Trigonal Eu6Ir2N6O from first principles

The starting structure is that of Ba6Os2N6O (R-3), with Ba replaced by Eu, and Os replaced by Ir.

VASP relaxed the atoms and the lattice in PBE+U, with PBE PAW potentials (N, O, Eu, Ir), a 520 eV cutoff, Gaussian smearing of 0.05 eV, U = 6 eV on Eu f and 4×4×4 k-points along the computed cell's own vectors. The spins are collinear and spin–orbit coupling is left out, so no moment has an orbital part. An atom's moment is the part within a sphere round it, so the atoms' moments needn't add up to the cell's. In a test, a search of spin orders like the one below ended with antiparallel spins for three in four known antiferromagnets, and with parallel ones for seven in eight ferromagnets.

Computing times, on virtual CPUs of a shared Intel Xeon server
Method | k-points | Work | Runs | Total CPU time
PBE+U (VASP) | 4×4×4 | 1 cell of 15 atoms, relaxed | 6 | 20 h
A total includes any relaxation, mostly from another method's geometry, and further runs for band edges, spin states, other properties or references, whose cells and meshes can differ.

The PBE+U formation energy is against the pure elements, each relaxed by the same method. It includes the fitted corrections of Wang et al. (2021) that the Materials Project uses: −0.361 eV for each N and −0.687 eV for each O. In a test on known compounds, such values lay typically 0.05 eV per atom from measured enthalpies, and over 0.18 in one case of ten. It doesn't show whether the crystal is stable against other compounds.

The crystal is trigonal (R-3). Its 15-atom cell in POSCAR format:
Eu6Ir2N6O
1.0
3.7968 2.1921 5.3307
-3.7968 2.1921 5.3307
0 -4.3842 5.3307
N O Eu Ir
6 1 6 2
Direct
0.2374 0.0143 0.5077
0.0143 0.5077 0.2374
0.5077 0.2374 0.0143
0.7626 0.9857 0.4924
0.9857 0.4924 0.7626
0.4924 0.7626 0.9857
0.5 0.5 0.5
0.3401 0.1796 0.7377
0.1796 0.7377 0.3401
0.7377 0.3401 0.1796
0.6599 0.8204 0.2623
0.8204 0.2623 0.6599
0.2623 0.6599 0.8204
0.2525 0.2525 0.2525
0.7475 0.7475 0.7475

Spin moments in μB, in the same order of atoms:
PBE+U: −0.20 −0.20 −0.20 −0.20 −0.20 −0.20 −0.07 6.68 6.68 6.68 6.68 6.68 6.68 −0.39 −0.39

Net spin moment of the 15-atom cell: PBE+U gives 40.00 μB
Formation energy: PBE+U gives −1.001 eV/atom
Volume: PBE+U gives 17.75 Å³ per atom

In PBE+U the state given has antiparallel spins that don't cancel, and no gap or one of under 0.1 eV. Its spins started with sizes of 7 μB on Eu and 1 μB on Ir. The crystal was first relaxed from a start with parallel spins, and two other patterns of signs were then tried at that geometry. The first state is the one given. The nearest other had antiparallel spins that don't cancel, with a net moment of 12.04 μB for this cell, and lay 26 meV per atom of Eu or Ir above it. An order that wasn't tried may lie lower. The relaxation kept the symmetry of the atoms and their starting spins. Any distortions of under 0.02 Å were then averaged out.